Crystal record: HfZrTa2W4C8 (P-1)

HfZrTa2W4C8 was built from HfTaW2C4 (C2/m; itself made from TaC by substitution) by replacing 50% of the Hf by Zr in an ordered pattern.

How was it computed?
The geometry is from r2SCAN (VASP, 520 eV cutoff) under symmetry constraints. Values from the machine-learned potential PET-OMAD-S follow a separate relaxation.

Computing times, on virtual CPUs of a shared Intel Xeon server
Method | k-points | One run
r2SCAN (VASP) | 6×6×6 | not given
r2SCAN (GPAW) | 6×6×6 | 13 min on 8 CPUs
PET-OMAD-S | n/a | under 1 s on 1 CPU
One run is the wall time to compute the 16-atom cell from scratch, at fixed geometry with those k-points, plus any analysis of its bands, orbitals and charges, which differs between methods.

The formation energy's elemental references include diamond-cubic C. The density of states is a broadened average over interpolated bands, and can be 20% or more from the value at the Fermi level itself.

Where are the atoms?
The crystal is triclinic (P-1). Its primitive cell in extended XYZ format, in Å:
16
Lattice="4.5304 3.0096 0.008 -1.8201 6.0184 -0.0012 0.0327 -3.2751 5.429" pbc="T T T"
C -0.473 4.783 2.046
C 0.422 1.77 2.031
C 3.231 0.974 3.405
C 2.306 3.979 3.389
C 0.577 0.16 4.731
C -0.334 3.195 4.731
C 2.167 5.567 0.704
C 3.076 2.583 0.706
Zr -1.365 4.514 -0.001
Hf -0.455 1.505 0
Ta -0.439 -0.133 2.714
Ta -1.349 2.876 2.714
W 2.248 0.69 1.51
W 1.344 3.68 1.504
W 0.489 5.082 3.931
W 1.405 2.054 3.926

What does the calculation predict?
Formation energy (eV/atom): r2SCAN gives −0.421, PET-OMAD-S gives −0.395
Volume per atom (Å³): r2SCAN gives 11.11, PET-OMAD-S gives 10.90
Bulk modulus (GPa): PET-OMAD-S gives 306
Density of states within 0.4 eV of E_F (states/eV per atom): r2SCAN gives 0.23

It has no band gap in r2SCAN.

What is known of its stability?
At 0 K, PET-OMAD-S finds no imaginary vibration in a supercell of 32 atoms.